Relaxed structures: LuCu4Al8

In LuCu4Al8, every Lu atom was replaced by Sc, Y, La or Tb. Each began in the structure of LuCu4Al8, and the atoms and the lattice relaxed within its symmetry.

LuCu4Al8 (I4/mmm), relaxed in rev-vdW-DF2 (CP2K):
{"group": "I4/mmm", "cell": {"a": 8.787, "c": 5.119}, "sites": [["Al", "8i", 0, 0.3468, 0], ["Al", "8j", 0, 0.217, 0.5], ["Cu", "8f", 0.25, 0.25, 0.25], ["Lu", "2a", 0, 0, 0]]}

ScCu4Al8 (I4/mmm), relaxed in PBE (VASP):
{"group": "I4/mmm", "cell": {"a": 8.75, "c": 5.101}, "sites": [["Al", "8i", 0, 0.3459, 0], ["Al", "8j", 0, 0.2165, 0.5], ["Cu", "8f", 0.25, 0.25, 0.25], ["Sc", "2a", 0, 0, 0]]}

ScCu4Al8 (I4/mmm), relaxed in rev-vdW-DF2 (CP2K):
{"group": "I4/mmm", "cell": {"a": 8.739, "c": 5.108}, "sites": [["Al", "8i", 0, 0.3452, 0], ["Al", "8j", 0, 0.2162, 0.5], ["Cu", "8f", 0.25, 0.25, 0.25], ["Sc", "2a", 0, 0, 0]]}

YCu4Al8 (I4/mmm), relaxed in r2SCAN (VASP):
{"group": "I4/mmm", "cell": {"a": 8.741, "c": 5.09}, "sites": [["Al", "8i", 0, 0.3486, 0], ["Al", "8j", 0, 0.2194, 0.5], ["Cu", "8f", 0.25, 0.25, 0.25], ["Y", "2a", 0, 0, 0]]}

YCu4Al8 (I4/mmm), relaxed in rev-vdW-DF2 (CP2K):
{"group": "I4/mmm", "cell": {"a": 8.811, "c": 5.156}, "sites": [["Al", "8i", 0, 0.3478, 0], ["Al", "8j", 0, 0.2187, 0.5], ["Cu", "8f", 0.25, 0.25, 0.25], ["Y", "2a", 0, 0, 0]]}

LaCu4Al8 (I4/mmm), relaxed in PBE (VASP):
{"group": "I4/mmm", "cell": {"a": 8.933, "c": 5.181}, "sites": [["Al", "8i", 0, 0.3498, 0], ["Al", "8j", 0, 0.2224, 0.5], ["Cu", "8f", 0.25, 0.25, 0.25], ["La", "2a", 0, 0, 0]]}

LaCu4Al8 (I4/mmm), relaxed in rev-vdW-DF2 (CP2K):
{"group": "I4/mmm", "cell": {"a": 8.925, "c": 5.207}, "sites": [["Al", "8i", 0, 0.35, 0], ["Al", "8j", 0, 0.2228, 0.5], ["Cu", "8f", 0.25, 0.25, 0.25], ["La", "2a", 0, 0, 0]]}
